Computed properties of CsCu2P (I41/amd)

This crystal was derived from CsAu2P (I41/amd) by replacing Au by Cu.

Method
VASP relaxed the cell in r2SCAN, with PBE PAW potentials (P, Cu, Cs_sv), a 500 eV cutoff, Gaussian smearing of 0.1 eV. That geometry also served for the hybrid HSE06 (VASP). A copy was also relaxed with PBEsol (VASP) and the machine-learned potential MACE-MPA-0.

Computing times, on virtual CPUs of a shared Intel Xeon server
Method | k-points | One run
r2SCAN (VASP) | 7×7×7 | 4.7 min on 12 CPUs
PBEsol (VASP) | 7×7×7 | 3.6 min on 2 CPUs
HSE06 (VASP) | 6×6×6 | 19 min on 16 CPUs
MACE-MPA-0 | n/a | under 1 s on 1 CPU
One run is the wall time to compute the 8-atom cell from scratch, at fixed geometry with those k-points, plus any analysis of its bands, orbitals and charges, which differs between methods. HSE06 (VASP) takes its exact exchange from every second k-point along each axis.

A machine-learned potential finds that this structure, once disturbed, distorts and gains at least 68 meV per atom. The formation energy's elemental references include orthorhombic P.

Structure
{"space_group": "I41/amd (No. 141, origin choice 1)", "abc_angstrom": [7.513, 7.513, 8.504], "angles": [90, 90, 90], "sites": [["P", "4a", 0, 0, 0], ["Cs", "4b", 0, 0, 0.5], ["Cu", "8c", 0, 0.25, 0.125]]}

Properties
Property | r2SCAN | HSE06 | PBEsol | MACE-MPA-0
Band gap (eV) | 1.07 | 1.71 | 0.81 | n/a
Formation energy (eV/atom) | −0.225 | n/a | −0.112 | −0.180
Volume per atom (Å³) | 30.00 | n/a | 29.41 | 30.78

In r2SCAN the gap is indirect; the valence edge is mainly Cu d and P p; the conduction edge is mainly Cu p and Cs d.

Stability
At 0 K, MACE-MPA-0 finds almost no stiffness against one strain.